Relaxed structures: Cs2Pb2AsP

In Cs2Pb2AsP, every Cs atom was replaced by K or Rb. Each began in the structure of Cs2Pb2AsP, and the atoms and the lattice relaxed within its symmetry.

Cs2Pb2AsP (R3m), relaxed in HSE06 (VASP):
{"group": "R3m", "cell": {"a": 4.31, "c": 41.359}, "sites": [["As", "3a", 0, 0, 0.6087], ["Cs", "3a", 0, 0, 0.0007], ["Cs", "3a", 0, 0, 0.4985], ["P", "3a", 0, 0, 0.108], ["Pb", "3a", 0, 0, 0.243], ["Pb", "3a", 0, 0, 0.7446]]}

Cs2Pb2AsP (R3m), relaxed in PBEsol (VASP):
{"group": "R3m", "cell": {"a": 4.288, "c": 40.231}, "sites": [["As", "3a", 0, 0, 0.609], ["Cs", "3a", 0, 0, 0.0012], ["Cs", "3a", 0, 0, 0.4987], ["P", "3a", 0, 0, 0.1084], ["Pb", "3a", 0, 0, 0.2423], ["Pb", "3a", 0, 0, 0.744]]}

Cs2Pb2AsP (R3m), relaxed in r2SCAN (VASP):
{"group": "R3m", "cell": {"a": 4.323, "c": 41.212}, "sites": [["As", "3a", 0, 0, 0.3915], ["Cs", "3a", 0, 0, 0.501], ["Cs", "3a", 0, 0, 0.9988], ["P", "3a", 0, 0, 0.8921], ["Pb", "3a", 0, 0, 0.2557], ["Pb", "3a", 0, 0, 0.7573]]}

K2Pb2AsP (R3m), relaxed in PBEsol (VASP):
{"group": "R3m", "cell": {"a": 4.185, "c": 37.723}, "sites": [["As", "3a", 0, 0, 0.3889], ["K", "3a", 0, 0, 0.5021], ["K", "3a", 0, 0, 0.9994], ["P", "3a", 0, 0, 0.8895], ["Pb", "3a", 0, 0, 0.2573], ["Pb", "3a", 0, 0, 0.7593]]}

K2Pb2AsP (R3m), relaxed in r2SCAN (VASP):
{"group": "R3m", "cell": {"a": 4.219, "c": 38.069}, "sites": [["As", "3a", 0, 0, 0.6109], ["K", "3a", 0, 0, 0.0006], ["K", "3a", 0, 0, 0.4982], ["P", "3a", 0, 0, 0.1102], ["Pb", "3a", 0, 0, 0.241], ["Pb", "3a", 0, 0, 0.7428]]}

Rb2Pb2AsP (R3m), relaxed in PBEsol (VASP):
{"group": "R3m", "cell": {"a": 4.231, "c": 38.975}, "sites": [["As", "3a", 0, 0, 0.39], ["P", "3a", 0, 0, 0.8906], ["Pb", "3a", 0, 0, 0.2567], ["Pb", "3a", 0, 0, 0.7586], ["Rb", "3a", 0, 0, 0.5015], ["Rb", "3a", 0, 0, 0.999]]}

Rb2Pb2AsP (R3m), relaxed in r2SCAN (VASP):
{"group": "R3m", "cell": {"a": 4.266, "c": 39.524}, "sites": [["As", "3a", 0, 0, 0.6096], ["P", "3a", 0, 0, 0.109], ["Pb", "3a", 0, 0, 0.2417], ["Pb", "3a", 0, 0, 0.7434], ["Rb", "3a", 0, 0, 0.0011], ["Rb", "3a", 0, 0, 0.4988]]}

Rb2Pb2AsP (R3m), held on the lattice of Cs2Pb2AsP, relaxed in HSE06 (VASP):
{"group": "R3m", "cell": {"a": 4.31, "c": 41.378}, "sites": [["As", "3a", 0, 0, 0.6098], ["P", "3a", 0, 0, 0.1092], ["Pb", "3a", 0, 0, 0.2436], ["Pb", "3a", 0, 0, 0.7452], ["Rb", "3a", 0, 0, 0.4967], ["Rb", "3a", 0, 0, 0.9992]]}

Rb2Pb2AsP (R3m), held on the lattice of Cs2Pb2AsP, relaxed in PBEsol (VASP):
{"group": "R3m", "cell": {"a": 4.288, "c": 40.231}, "sites": [["As", "3a", 0, 0, 0.39], ["P", "3a", 0, 0, 0.8906], ["Pb", "3a", 0, 0, 0.2556], ["Pb", "3a", 0, 0, 0.7573], ["Rb", "3a", 0, 0, 0.0001], ["Rb", "3a", 0, 0, 0.5027]]}

Rb2Pb2AsP (R3m), held on the lattice of Cs2Pb2AsP, relaxed in r2SCAN (VASP):
{"group": "R3m", "cell": {"a": 4.323, "c": 41.212}, "sites": [["As", "3a", 0, 0, 0.6098], ["P", "3a", 0, 0, 0.1091], ["Pb", "3a", 0, 0, 0.2432], ["Pb", "3a", 0, 0, 0.7447], ["Rb", "3a", 0, 0, 0.4972], ["Rb", "3a", 0, 0, 0.9996]]}
